Trigonal Ag3Ga3S3Te2Se from first principles

Ag3Ga3S3Te2Se was derived from InGaSSe (P3m1) by replacing 66.7% of the Se by Te in an ordered pattern, then replacing In by Ag.

Method
Our DFT code relaxed the cell in r2SCAN+D3(BJ), with our DFT code's soft PAW datasets, plane waves to 500 eV, Gaussian smearing of 0.1 eV. That geometry also served for mTASK (VASP). A copy was also relaxed with rVV10 (our DFT code).

Computing times, on virtual CPUs of a shared AMD EPYC server
Method | k-points | One run
r2SCAN+D3(BJ) (our DFT code) | 5×5×4 | 85 s on 1 CPU
rVV10 (our DFT code) | 5×5×4 | 54 s on 1 CPU
r2SCAN (VASP) | 5×5×4 | not given
mTASK (VASP) | 5×5×4 | not given
HSE06+D3(BJ) (VASP) | 3×3×2 | not given
One run is the wall time to compute the 12-atom cell from scratch, at fixed geometry with those k-points, plus any analysis of its bands, orbitals and charges, which differs between methods.

A machine-learned potential finds that this structure, once disturbed, distorts and gains at least 114 meV per atom. The formation energy's elemental references include the S8 molecule. mTASK is a more strongly nonlocal form of the meta-GGA TASK, made for the gaps of low-dimensional materials. The density of states is a broadened average over interpolated bands, and can be 20% or more from the value at the Fermi level itself.

Properties
Property | r2SCAN+D3(BJ) | rVV10 | mTASK
Formation energy (eV/atom) | −0.157 | −0.153 | n/a
Volume per atom (Å³) | 24.06 | 24.75 | n/a
Density of states within 0.4 eV of E_F (states/eV per atom) | 0.46 | 0.53 | 0.42
Highest phonon at Γ (cm⁻¹) | 310 | 282 | n/a

It has no band gap in r2SCAN+D3(BJ).

Stability
At 0 K, r2SCAN+D3(BJ) finds it unstable, with imaginary vibration at the zone centre (down to 39i cm⁻¹).

Structure
data_Ag3Ga3S3Te2Se
_symmetry_space_group_name_H-M 'P31m'
_symmetry_Int_Tables_number 157
_cell_length_a 6.499
_cell_length_b 6.499
_cell_length_c 7.893
_cell_angle_alpha 90
_cell_angle_beta 90
_cell_angle_gamma 120
loop_
_atom_site_label
_atom_site_fract_x
_atom_site_fract_y
_atom_site_fract_z
S1 0 0.3419 0.575
Ga1 0 0.6689 0.7005
Se1 0 0 0.2608
Te1 0.3333 0.6667 0.1224
Ag1 0 0.7577 0.0048